Relaxed structures: MoSnS4

In MoSnS4, a fraction x of the S atoms was replaced by Se. Every composition used one cell of 12 atoms with 8 of these sites, and the atoms and the lattice relaxed.

MoSnS4 (Pmmn), relaxed in r2SCAN+rVV10 (VASP):
{"group": "Pmmn", "origin": 2, "cell": {"a": 3.372, "b": 11.911, "c": 6.174}, "sites": [["Mo", "2b", 0.25, 0.75, 0.5882], ["S", "4e", 0.25, 0.1228, 0.5538], ["S", "4e", 0.25, 0.6191, 0.8876], ["Sn", "2a", 0.25, 0.25, 0.9144]]}

Mo2Sn2SeS7 (Pm), relaxed in r2SCAN+rVV10 (VASP):
{"group": "Pm", "cell": {"a": 6.228, "b": 3.392, "c": 11.977, "beta": 90.03}, "sites": [["Mo", "1a", 0.5919, 0, 0.4931], ["Mo", "1b", 0.4107, 0.5, 0.0006], ["S", "1a", 0.5518, 0, 0.8757], ["S", "1a", 0.5534, 0, 0.1271], ["S", "1a", 0.8835, 0, 0.6263], ["S", "1a", 0.893, 0, 0.3656], ["S", "1b", 0.1101, 0.5, 0.8731], ["S", "1b", 0.1172, 0.5, 0.1327], ["S", "1b", 0.45, 0.5, 0.3708], ["Se", "1b", 0.4414, 0.5, 0.6327], ["Sn", "1a", 0.9158, 0, 0.0048], ["Sn", "1b", 0.0811, 0.5, 0.4976]]}

Mo2Sn2SeS7 (Pm), relaxed in rev-vdW-DF2 (VASP):
{"group": "Pm", "cell": {"a": 6.34, "b": 3.394, "c": 11.722, "beta": 90.07}, "sites": [["Mo", "1a", 0.4022, 0, 0.4916], ["Mo", "1b", 0.595, 0.5, 0.9998], ["S", "1a", 0.1091, 0, 0.3623], ["S", "1a", 0.1229, 0, 0.6314], ["S", "1a", 0.4541, 0, 0.1293], ["S", "1a", 0.4542, 0, 0.8724], ["S", "1b", 0.5436, 0.5, 0.3676], ["S", "1b", 0.8783, 0.5, 0.1364], ["S", "1b", 0.8849, 0.5, 0.8685], ["Se", "1b", 0.5523, 0.5, 0.6355], ["Sn", "1a", 0.0868, 0, 0.0049], ["Sn", "1b", 0.9165, 0.5, 0.5003]]}

Mo2Sn2Se5S3 (Pm), relaxed in rev-vdW-DF2 (VASP):
{"group": "Pm", "cell": {"a": 6.595, "b": 3.382, "c": 12.104, "beta": 90.32}, "sites": [["Mo", "1a", 0.4057, 0, 0.5052], ["Mo", "1b", 0.5883, 0.5, 0.0051], ["S", "1a", 0.1313, 0, 0.3734], ["S", "1a", 0.45, 0, 0.1262], ["S", "1b", 0.5493, 0.5, 0.6233], ["Se", "1a", 0.1169, 0, 0.6426], ["Se", "1a", 0.4484, 0, 0.8643], ["Se", "1b", 0.5477, 0.5, 0.3639], ["Se", "1b", 0.8703, 0.5, 0.8633], ["Se", "1b", 0.8786, 0.5, 0.1423], ["Sn", "1a", 0.1062, 0, 0.0006], ["Sn", "1b", 0.9074, 0.5, 0.4898]]}

Mo2Sn2Se7S (Pm), relaxed in r2SCAN+rVV10 (VASP):
{"group": "Pm", "cell": {"a": 6.53, "b": 3.452, "c": 12.419, "beta": 90.03}, "sites": [["Mo", "1a", 0.5864, 0, 0.5061], ["Mo", "1b", 0.4104, 0.5, 0.9989], ["S", "1b", 0.4492, 0.5, 0.6233], ["Se", "1a", 0.5544, 0, 0.8672], ["Se", "1a", 0.5568, 0, 0.129], ["Se", "1a", 0.8787, 0, 0.3707], ["Se", "1a", 0.8828, 0, 0.6377], ["Se", "1b", 0.1156, 0.5, 0.1317], ["Se", "1b", 0.1191, 0.5, 0.8638], ["Se", "1b", 0.4444, 0.5, 0.3722], ["Sn", "1a", 0.906, 0, 0.9965], ["Sn", "1b", 0.0962, 0.5, 0.5028]]}

Mo2Sn2Se7S (Pm), relaxed in rev-vdW-DF2 (VASP):
{"group": "Pm", "cell": {"a": 6.665, "b": 3.427, "c": 12.177, "beta": 90.25}, "sites": [["Mo", "1a", 0.5902, 0, 0.5064], ["Mo", "1b", 0.4067, 0.5, 0.9995], ["S", "1b", 0.4538, 0.5, 0.626], ["Se", "1a", 0.549, 0, 0.864], ["Se", "1a", 0.5541, 0, 0.1326], ["Se", "1a", 0.8723, 0, 0.3667], ["Se", "1a", 0.8767, 0, 0.6428], ["Se", "1b", 0.1216, 0.5, 0.1358], ["Se", "1b", 0.1252, 0.5, 0.8589], ["Se", "1b", 0.448, 0.5, 0.3689], ["Sn", "1a", 0.8997, 0, 0.9955], ["Sn", "1b", 0.1026, 0.5, 0.5029]]}

MoSnSe4 (Pmmn), relaxed in rev-vdW-DF2 (VASP):
{"group": "Pmmn", "origin": 2, "cell": {"a": 3.459, "b": 12.226, "c": 6.698}, "sites": [["Mo", "2b", 0.25, 0.75, 0.5933], ["Se", "4e", 0.25, 0.1174, 0.5518], ["Se", "4e", 0.25, 0.6123, 0.8756], ["Sn", "2a", 0.25, 0.25, 0.9038]]}
